Relaxed structures: Ca3WO6

In Ca3WO6, a fraction x of the Ca atoms was replaced by Pb. Every composition used one cell of 10 atoms with 3 of these sites, and the atoms and the lattice relaxed.

Ca3WO6 (C2/m), relaxed in HSE06 (our DFT code):
{"group": "C2/m", "cell": {"a": 9.73, "b": 5.722, "c": 5.649, "beta": 123.6}, "sites": [["Ca", "2a", 0, 0, 0], ["Ca", "4i", 0.2469, 0, 0.716], ["O", "4i", 0.217, 0.5, 0.8419], ["O", "8j", 0.07, 0.2662, 0.3459], ["W", "2d", 0, 0.5, 0.5]]}

Ca3WO6 (C2/m), relaxed in OFR2 (VASP):
{"group": "C2/m", "cell": {"a": 9.687, "b": 5.699, "c": 5.655, "beta": 123.68}, "sites": [["Ca", "2a", 0, 0, 0], ["Ca", "4i", 0.2467, 0, 0.7166], ["O", "4i", 0.22, 0.5, 0.8459], ["O", "8j", 0.0712, 0.2638, 0.3452], ["W", "2d", 0, 0.5, 0.5]]}

Ca3WO6 (C2/m), relaxed in r2SCAN+rVV10 (VASP):
{"group": "C2/m", "cell": {"a": 9.693, "b": 5.698, "c": 5.671, "beta": 123.74}, "sites": [["Ca", "2a", 0, 0, 0], ["Ca", "4i", 0.2465, 0, 0.7182], ["O", "4i", 0.2199, 0.5, 0.8429], ["O", "8j", 0.0698, 0.2645, 0.3445], ["W", "2d", 0, 0.5, 0.5]]}

Ca3WO6 (C2/m), relaxed in HSEsol (our DFT code):
{"group": "C2/m", "cell": {"a": 9.636, "b": 5.667, "c": 5.613, "beta": 123.64}, "sites": [["Ca", "2a", 0, 0, 0], ["Ca", "4i", 0.2467, 0, 0.7164], ["O", "4i", 0.2182, 0.5, 0.843], ["O", "8j", 0.0705, 0.2653, 0.3458], ["W", "2d", 0, 0.5, 0.5]]}

Ca3WO6 (C2/m), relaxed in LDA (SIESTA):
{"group": "C2/m", "cell": {"a": 9.58, "b": 5.626, "c": 5.608, "beta": 123.7}, "sites": [["Ca", "2a", 0, 0, 0], ["Ca", "4i", 0.2467, 0, 0.7172], ["O", "4i", 0.2208, 0.5, 0.847], ["O", "8j", 0.0723, 0.2629, 0.3458], ["W", "2d", 0, 0.5, 0.5]]}

Ca2PbWO6 (C2/m), unstable to distortion according to a learned potential, relaxed in PBEsol (our DFT code):
{"group": "C2/m", "cell": {"a": 9.89, "b": 5.811, "c": 5.748, "beta": 121.53}, "sites": [["Ca", "4i", 0.2463, 0, 0.7072], ["O", "4i", 0.1972, 0.5, 0.8496], ["O", "8j", 0.086, 0.2689, 0.3735], ["Pb", "2a", 0, 0, 0], ["W", "2d", 0, 0.5, 0.5]]}

Ca2PbWO6 (C2/m), unstable to distortion according to a learned potential, relaxed in r2SCAN (our DFT code):
{"group": "C2/m", "cell": {"a": 9.937, "b": 5.818, "c": 5.771, "beta": 121.37}, "sites": [["Ca", "4i", 0.2457, 0, 0.708], ["O", "4i", 0.1961, 0.5, 0.8469], ["O", "8j", 0.0852, 0.2693, 0.3733], ["Pb", "2a", 0, 0, 0], ["W", "2d", 0, 0.5, 0.5]]}

Ca2PbWO6 (C2/m), unstable to distortion according to a learned potential, relaxed in OFR2 (VASP):
{"group": "C2/m", "cell": {"a": 9.887, "b": 5.801, "c": 5.768, "beta": 121.48}, "sites": [["Ca", "4i", 0.2456, 0, 0.7086], ["O", "4i", 0.1985, 0.5, 0.8492], ["O", "8j", 0.0857, 0.2677, 0.3723], ["Pb", "2a", 0, 0, 0], ["W", "2d", 0, 0.5, 0.5]]}

Ca2PbWO6 (C2/m), unstable to distortion according to a learned potential, relaxed in r2SCAN+rVV10 (VASP):
{"group": "C2/m", "cell": {"a": 9.853, "b": 5.783, "c": 5.787, "beta": 121.51}, "sites": [["Ca", "4i", 0.2448, 0, 0.7106], ["O", "4i", 0.2001, 0.5, 0.8462], ["O", "8j", 0.084, 0.2678, 0.3707], ["Pb", "2a", 0, 0, 0], ["W", "2d", 0, 0.5, 0.5]]}

Ca2PbWO6 (C2/m), unstable to distortion according to a learned potential, relaxed in HSEsol (our DFT code):
{"group": "C2/m", "cell": {"a": 9.855, "b": 5.779, "c": 5.722, "beta": 121.55}, "sites": [["Ca", "4i", 0.2461, 0, 0.7077], ["O", "4i", 0.1965, 0.5, 0.8472], ["O", "8j", 0.085, 0.2696, 0.3731], ["Pb", "2a", 0, 0, 0], ["W", "2d", 0, 0.5, 0.5]]}

Ca2PbWO6 (C2/m), unstable to distortion according to a learned potential, relaxed in LDA (SIESTA):
{"group": "C2/m", "cell": {"a": 9.784, "b": 5.736, "c": 5.733, "beta": 121.35}, "sites": [["Ca", "4i", 0.2455, 0, 0.7084], ["O", "4i", 0.1978, 0.5, 0.8502], ["O", "8j", 0.0876, 0.2671, 0.3748], ["Pb", "2a", 0, 0, 0], ["W", "2d", 0, 0.5, 0.5]]}

CaPb2WO6 (C2/m), relaxed in PBEsol (our DFT code):
{"group": "C2/m", "cell": {"a": 9.896, "b": 5.768, "c": 5.952, "beta": 124.49}, "sites": [["Ca", "2a", 0, 0, 0], ["O", "4i", 0.2214, 0.5, 0.8093], ["O", "8j", 0.0568, 0.2635, 0.334], ["Pb", "4i", 0.2453, 0, 0.7187], ["W", "2d", 0, 0.5, 0.5]]}

CaPb2WO6 (C2/m), relaxed in r2SCAN (our DFT code):
{"group": "C2/m", "cell": {"a": 9.928, "b": 5.789, "c": 5.995, "beta": 124.47}, "sites": [["Ca", "2a", 0, 0, 0], ["O", "4i", 0.2204, 0.5, 0.8048], ["O", "8j", 0.0564, 0.2638, 0.335], ["Pb", "4i", 0.2445, 0, 0.716], ["W", "2d", 0, 0.5, 0.5]]}

CaPb2WO6 (C2/m), relaxed in OFR2 (VASP):
{"group": "C2/m", "cell": {"a": 9.915, "b": 5.776, "c": 5.967, "beta": 124.58}, "sites": [["Ca", "2a", 0, 0, 0], ["O", "4i", 0.2218, 0.5, 0.8108], ["O", "8j", 0.0575, 0.2628, 0.3347], ["Pb", "4i", 0.2456, 0, 0.7184], ["W", "2d", 0, 0.5, 0.5]]}

CaPb2WO6 (C2/m), relaxed in r2SCAN+rVV10 (VASP):
{"group": "C2/m", "cell": {"a": 9.881, "b": 5.752, "c": 5.962, "beta": 124.49}, "sites": [["Ca", "2a", 0, 0, 0], ["O", "4i", 0.2212, 0.5, 0.8097], ["O", "8j", 0.0581, 0.2629, 0.3359], ["Pb", "4i", 0.2454, 0, 0.7188], ["W", "2d", 0, 0.5, 0.5]]}

CaPb2WO6 (C2/m), relaxed in HSEsol (our DFT code):
{"group": "C2/m", "cell": {"a": 9.816, "b": 5.724, "c": 5.957, "beta": 124.28}, "sites": [["Ca", "2a", 0, 0, 0], ["O", "4i", 0.2198, 0.5, 0.8031], ["O", "8j", 0.0576, 0.2631, 0.3363], ["Pb", "4i", 0.2438, 0, 0.7133], ["W", "2d", 0, 0.5, 0.5]]}

Pb3WO6 (C2/m), unstable to distortion according to a learned potential, relaxed in PBEsol (our DFT code):
{"group": "C2/m", "cell": {"a": 9.988, "b": 5.785, "c": 6.256, "beta": 122.5}, "sites": [["O", "4i", 0.2025, 0.5, 0.8046], ["O", "8j", 0.074, 0.2632, 0.3646], ["Pb", "2a", 0, 0, 0], ["Pb", "4i", 0.2424, 0, 0.7038], ["W", "2d", 0, 0.5, 0.5]]}

Pb3WO6 (C2/m), unstable to distortion according to a learned potential, relaxed in r2SCAN (our DFT code):
{"group": "C2/m", "cell": {"a": 10.0, "b": 5.788, "c": 6.344, "beta": 122.32}, "sites": [["O", "4i", 0.2016, 0.5, 0.7963], ["O", "8j", 0.0736, 0.2626, 0.3655], ["Pb", "2a", 0, 0, 0], ["Pb", "4i", 0.2405, 0, 0.6975], ["W", "2d", 0, 0.5, 0.5]]}

Pb3WO6 (C2/m), unstable to distortion according to a learned potential, relaxed in OFR2 (VASP):
{"group": "C2/m", "cell": {"a": 10.004, "b": 5.785, "c": 6.272, "beta": 122.66}, "sites": [["O", "4i", 0.2035, 0.5, 0.8058], ["O", "8j", 0.0743, 0.2622, 0.3648], ["Pb", "2a", 0, 0, 0], ["Pb", "4i", 0.2429, 0, 0.7042], ["W", "2d", 0, 0.5, 0.5]]}

Pb3WO6 (C2/m), unstable to distortion according to a learned potential, relaxed in r2SCAN+rVV10 (VASP):
{"group": "C2/m", "cell": {"a": 9.945, "b": 5.75, "c": 6.246, "beta": 122.48}, "sites": [["O", "4i", 0.2037, 0.5, 0.8049], ["O", "8j", 0.0744, 0.262, 0.3644], ["Pb", "2a", 0, 0, 0], ["Pb", "4i", 0.2428, 0, 0.7059], ["W", "2d", 0, 0.5, 0.5]]}

Pb3WO6 (C2/m), unstable to distortion according to a learned potential, relaxed in HSEsol (our DFT code):
{"group": "C2/m", "cell": {"a": 9.883, "b": 5.719, "c": 6.308, "beta": 122.11}, "sites": [["O", "4i", 0.2014, 0.5, 0.7938], ["O", "8j", 0.0742, 0.2619, 0.3659], ["Pb", "2a", 0, 0, 0], ["Pb", "4i", 0.2396, 0, 0.6952], ["W", "2d", 0, 0.5, 0.5]]}
